Relaxed structures: CdInAlO4

One point defect at a time was put into CdInAlO4: Al vacancy; In vacancy. The perfect cell has 28 atoms. Its lattice was held, and the atoms relaxed.

A neutral Al vacancy in CdInAlO4 (R3m), 28-atom cell, spin-polarized, relaxed in PBE (GPAW):
{"group": "R3m", "cell": {"a": 6.713, "c": 27.219}, "sites": [["Al", "9b", 0.0026, 0.5013, 0.7834], ["Cd", "3a", 0, 0, 0.2235], ["Cd", "9b", 0.0069, 0.5034, 0.2211], ["In", "3a", 0, 0, 0.0072], ["In", "9b", 0.1682, 0.3365, 0.3429], ["O", "3a", 0, 0, 0.1156], ["O", "3a", 0, 0, 0.3027], ["O", "3a", 0, 0, 0.71], ["O", "3a", 0, 0, 0.8634], ["O", "9b", 0.0022, 0.5011, 0.7135], ["O", "9b", 0.0058, 0.5029, 0.8523], ["O", "9b", 0.0375, 0.5187, 0.117], ["O", "9b", 0.1674, 0.3347, 0.6344]]}

A neutral In vacancy in CdInAlO4 (R3m), 28-atom cell, spin-polarized, relaxed in PBE (GPAW):
{"group": "R3m", "cell": {"a": 6.713, "c": 27.219}, "sites": [["Al", "3a", 0, 0, 0.7846], ["Al", "9b", 0.1671, 0.3342, 0.1162], ["Cd", "3a", 0, 0, 0.2233], ["Cd", "9b", 0.0019, 0.5009, 0.2214], ["In", "9b", 0.0014, 0.5007, 0.0101], ["O", "3a", 0, 0, 0.1147], ["O", "3a", 0, 0, 0.3014], ["O", "3a", 0, 0, 0.7162], ["O", "3a", 0, 0, 0.8539], ["O", "9b", 0.0049, 0.5024, 0.8514], ["O", "9b", 0.0468, 0.5234, 0.2984], ["O", "9b", 0.1687, 0.3373, 0.4519], ["O", "9b", 0.1779, 0.3558, 0.0492]]}
